Relaxed structures: YSc2In3N6

One point defect at a time was put into YSc2In3N6: Y-on-Sc antisite (site 1 of 2); Sc-on-In antisite (site 1 of 3); In vacancy (site 2 of 3). The perfect cell has 24 atoms. Its lattice was held, and the atoms relaxed.

A neutral Y-on-Sc antisite (site 1 of 2) in YSc2In3N6 (Cm), 24-atom cell, relaxed in PBE:
24
Lattice="-1.938 -3.3278 5.4256 1.938 -3.3278 -5.4256 6.6074 1.6639 5.3635" pbc="T T T"
In 3.817 -3.329 -2.725
N 1.889 -3.326 -1.309
In 2.867 -4.984 -0.008
In 2.88 -1.672 0.001
N 0.926 -4.945 1.3
N 0.926 -1.712 1.298
N 6.584 -1.663 1.333
N 3.826 -3.336 1.398
N 3.809 0.008 1.399
Sc 4.649 -4.988 2.627
Y -0.964 -4.991 2.712
In 1.867 -3.326 2.681
Y -0.965 -1.665 2.711
Sc 4.692 -1.665 2.681
N 2.848 -4.999 4.033
N 5.655 -3.276 3.97
N 2.819 -1.657 4.034
N 5.661 -0.056 3.972
N 0.008 -3.33 4.081
Sc 6.608 -1.662 5.339
In 3.788 -3.318 5.382
In 3.794 -0.01 5.383
N 4.697 -1.665 6.722
Y 4.668 -1.664 10.775

A neutral Sc-on-In antisite (site 1 of 3) in YSc2In3N6 (Cm), 24-atom cell, relaxed in PBE:
24
Lattice="-1.938 -3.3278 5.4256 1.938 -3.3278 -5.4256 6.6074 1.6639 5.3635" pbc="T T T"
N 1.889 -3.32 -1.303
Sc 8.523 -1.671 -0.069
In 2.865 -1.66 -0.009
N 0.893 -4.989 1.272
N 0.922 -1.668 1.274
N 6.63 -1.718 1.262
N 3.893 -3.33 1.375
N 3.836 0.002 1.381
Sc 4.672 -4.985 2.679
In 1.9 -3.328 2.688
Y -0.958 -1.665 2.725
Sc 4.673 -1.671 2.68
In 1.871 0 2.673
Y 7.573 0.001 2.656
N 2.854 -5.011 4.009
N 5.676 -3.329 4.01
N 2.854 -1.645 4.012
N 5.613 0 4.049
N -0.052 -3.336 4.121
In 3.815 -3.327 5.394
In 0.919 -1.667 5.417
Sc 6.589 -1.656 5.362
Sc 3.754 -0.002 5.383
N 4.694 -1.61 6.687

A neutral In vacancy (site 2 of 3) in YSc2In3N6 (Cm), 24-atom cell, spin-polarized, relaxed in PBE:
23
Lattice="-1.938 -3.3278 5.4256 1.938 -3.3278 -5.4256 6.6074 1.6639 5.3635" pbc="T T T"
Y 1.052 -1.669 -2.642
N 1.813 -3.414 -1.344
In 5.654 -3.283 -0.053
In 2.858 -4.985 0.009
Sc 0.029 -3.295 -0.033
Sc 0.105 -0.038 -0.014
N 0.926 -5.001 1.289
N 0.799 -1.67 1.275
N 6.586 -1.642 1.303
N 3.893 -3.403 1.49
N 3.888 0.069 1.487
In 1.874 -3.312 2.649
Y 7.529 -3.323 2.617
Sc 4.63 -1.658 2.581
In 1.871 -0.009 2.663
N 2.945 -4.983 3.913
N 5.673 -3.325 4.031
N 2.809 -1.658 4.018
N 5.71 0.005 4.044
N -0.116 -3.246 4.076
In 3.722 -3.363 5.386
N 4.695 -1.689 6.703
Sc 2.811 -1.681 8.128
